Crystal record: HfV2C2 (R-3m)

HfV2C2 was modelled from TiV2C2 (R-3m) by replacing Ti by Hf.

How was it computed?
We optimised the atoms and lattice with plane-wave r2SCAN in our DFT code, keeping the symmetry. For comparison we relaxed it with the hybrid HSE06 (our DFT code).

Computing times, on virtual CPUs of a shared AMD EPYC server
Method | k-points | One run
r2SCAN (our DFT code) | 15×15×15 | 68 s on 1 CPU
TPSS (VASP) | 15×15×15 | not given
HSE06 (our DFT code) | 12×12×12 | 45 s on 8 CPUs
One run is the wall time to compute the 5-atom cell from scratch, at fixed geometry with those k-points, plus any analysis of its bands, orbitals and charges, which differs between methods.

The formation energy's elemental references include diamond-cubic C. The plasma energy is the unscreened one, from the bands' slopes on the Fermi surface, which was sampled on a fine grid of its own, and not on the k-mesh. It is not the plasmon's energy, which is shifted by transitions between bands. Among metals that have been measured, Drude fits to optical data mostly come within 10% of such values for simple and noble metals. They are up to about 40% lower for transition metals and their compounds, and lower still for strongly correlated ones. The mean over directions is a root mean square. Spin-orbit coupling can matter with Hf: in tests on metals with 5d elements, it lowered the plasma energy by 5% typically and 17% at most. The resistivity is only the part that phonons cause in a perfect, ordered crystal, by the Boltzmann equation with harmonic phonons and no thermal expansion. In tests, half of 74 compounds measured 1.1 to 2 times r2SCAN's value, or 1.2 to 2.1 times PBEsol's, in part from their defects. A quarter measured more, carbides often several times as much, and a few about a third less than was computed. Spin-orbit coupling is left out, and can matter with Hf: in tests with Ta, W, Re, Ir and Pt, leaving it out put the resistivity 4 to 36% low. The mean over directions is the inverse of the mean conductivity, and is near a polycrystal's value. HSE06 tends to make a metal's bands too wide and its moments too large, so a GGA is often nearer to measurement.

Where are the atoms?
data_HfV2C2
_symmetry_space_group_name_H-M 'R-3m'
_symmetry_Int_Tables_number 166
_cell_length_a 3.05
_cell_length_b 3.05
_cell_length_c 21.563
_cell_angle_alpha 90
_cell_angle_beta 90
_cell_angle_gamma 120
loop_
_atom_site_label
_atom_site_fract_x
_atom_site_fract_y
_atom_site_fract_z
C1 0 0 0.4009
Hf1 0 0 0
V1 0 0 0.2185

What does the calculation predict?
Property | Method and value
Formation energy (eV/atom) | r2SCAN gives −0.692, HSE06 gives −0.681
Volume per atom (Å³) | r2SCAN gives 11.58, HSE06 gives 11.39
Resistivity from phonons at 300 K (mean over directions), in μΩ cm | r2SCAN gives 21.4
Drude plasma energy (mean over directions), in eV | r2SCAN gives 3.40

It has no band gap in r2SCAN, and the states at the Fermi level are mainly V d. It has none in HSE06 either. PBEsol in our DFT code disagrees on the resistivity from phonons at 300 K (mean over directions), giving 30.0 μΩ cm.

What is known of its stability?
At 0 K, r2SCAN finds no imaginary vibration in a supercell of 625 atoms.